Relaxed structures: IrWO5

One point defect at a time was put into IrWO5: Ir-on-W antisite; Li interstitial. The perfect cell has 28 atoms. Its lattice was held, and the atoms relaxed.

IrWO5 (Amm2), relaxed in r2SCAN (VASP):
{"group": "Amm2", "cell": {"a": 3.78, "b": 3.93, "c": 12.395}, "sites": [["Ir", "2a", 0, 0, 0.8485], ["O", "2a", 0, 0, 0.0057], ["O", "2a", 0, 0, 0.3144], ["O", "2a", 0, 0, 0.6799], ["O", "2b", 0.5, 0, 0.1551], ["O", "2b", 0.5, 0, 0.8464], ["W", "2a", 0, 0, 0.15]]}

A neutral Ir-on-W antisite in IrWO5 (Amm2), 28-atom cell, relaxed in r2SCAN (VASP):
28
Lattice="-6.1696 1.9651 -3.8256 6.2253 1.9651 -3.7343 0 -7.8606 0" pbc="T T T"
O -1.871 -3.954 -5.73
O 1.916 -3.983 -5.651
O -1.876 -0.001 -5.694
O 1.95 -0.024 -5.653
O -3.867 -3.967 -3.801
O 4.009 -3.961 -3.75
Ir -1.856 -3.929 -3.798
Ir 1.799 -3.939 -3.771
O -0.015 -3.418 -3.791
Ir -4.271 -1.989 -3.811
O 2.32 -1.986 -3.76
W 4.382 -2.019 -3.797
O -2.241 -1.912 -3.817
O -3.879 -0.027 -3.825
W -1.797 -0.012 -3.799
O -0.018 -0.022 -3.779
Ir 1.927 -0.018 -3.771
O 3.985 -0.022 -3.762
Ir -4.265 1.936 -3.822
O -2.216 1.903 -3.786
O 2.284 1.956 -3.776
O 6.163 1.952 -3.771
W 4.377 -5.901 -3.709
O 6.167 -2.02 -3.709
O -1.887 -3.955 -1.869
O 1.883 -3.986 -1.89
O -1.919 -0.02 -1.904
O 1.93 -0.019 -1.888

A neutral Ir-on-W antisite in IrWO5 (Amm2), 28-atom cell, relaxed in PBEsol (VASP):
28
Lattice="-6.1474 1.9595 -3.8186 6.203 1.9595 -3.7276 0 -7.8379 0" pbc="T T T"
O -1.862 -3.942 -5.707
O -1.86 0.001 -5.687
O 1.916 -3.98 -5.642
O 1.941 -0.021 -5.645
O -3.855 -3.955 -3.792
Ir -1.852 -3.92 -3.791
Ir 1.799 -3.93 -3.764
O -0.016 -3.418 -3.784
Ir -4.261 -1.983 -3.805
O 2.308 -1.98 -3.757
W 4.361 -2.008 -3.791
O -2.237 -1.913 -3.808
O -3.866 -0.027 -3.822
W -1.797 -0.009 -3.792
O -0.01 -0.025 -3.771
Ir 1.915 -0.018 -3.764
O 3.966 -0.021 -3.757
Ir -4.256 1.931 -3.813
O -2.211 1.91 -3.781
O 2.276 1.95 -3.766
O 6.148 1.945 -3.756
W 4.355 -5.884 -3.702
O 3.99 -3.947 -3.742
O 6.153 -2.009 -3.713
O 1.882 -3.98 -1.886
O -1.879 -3.945 -1.878
O -1.905 -0.015 -1.897
O 1.924 -0.019 -1.883

A neutral Li interstitial in IrWO5 (Amm2), 28-atom cell, relaxed in r2SCAN (VASP):
29
Lattice="-6.1696 1.9651 -3.8256 6.2253 1.9651 -3.7343 0 -7.8606 0" pbc="T T T"
O -0.02 3.832 -7.463
O -1.908 -4.016 -5.726
O 2.089 -3.871 -5.73
O -1.688 -0.152 -5.721
O 1.557 -0.3 -5.647
O -3.918 -4.016 -4.035
W -1.742 -3.966 -3.874
O 0.036 -3.953 -3.854
W -1.665 0.005 -3.86
Ir -4.305 1.869 -3.864
O -2.296 1.917 -3.946
Ir 2.06 -3.953 -3.848
O 4.078 -4.012 -3.831
W 4.443 -2.069 -3.829
Ir -4.239 -2.036 -3.802
O -2.14 -2.048 -3.783
Ir 1.201 -0.443 -3.837
O -3.744 -0.061 -3.804
O 4.292 -0.143 -3.801
O -0.111 1.028 -3.794
W 4.369 1.711 -3.821
O 2.445 1.939 -3.846
O 2.44 -1.969 -3.739
Li 1.616 -6.03 -2.102
O -1.934 -4.052 -2.001
O 1.469 -0.217 -1.976
O -1.739 -0.13 -1.978
O 2.039 -4.033 -1.917
O -0.001 -4.065 -0.175

A neutral Li interstitial in IrWO5 (Amm2), 28-atom cell, relaxed in PBEsol (VASP):
29
Lattice="-6.1474 1.9595 -3.8186 6.203 1.9595 -3.7276 0 -7.8379 0" pbc="T T T"
O -0.006 3.806 -7.464
O -1.876 -3.998 -5.715
O 2.075 -3.857 -5.718
O 1.564 -0.294 -5.65
O -1.682 -0.144 -5.712
O -3.895 -4.012 -4.038
W -1.736 -3.965 -3.861
Ir -4.288 1.854 -3.858
O -2.284 1.905 -3.935
O 4.061 -4.007 -3.823
O 0.052 -3.946 -3.834
Ir 2.048 -3.939 -3.839
Ir -4.222 -2.034 -3.801
O -2.136 -2.04 -3.774
W 4.421 -2.047 -3.815
Ir 1.202 -0.432 -3.836
O -3.735 -0.069 -3.797
O 4.269 -0.137 -3.79
W -1.651 -0.009 -3.846
O -0.099 1.032 -3.777
W 4.35 1.729 -3.807
O 2.421 1.938 -3.838
O 2.417 -1.963 -3.737
Li 1.542 -6.028 -2.117
O -1.927 -4.038 -1.992
O 1.479 -0.22 -1.97
O -1.738 -0.124 -1.972
O 2.043 -4.023 -1.915
O 0.007 -4.045 -0.176
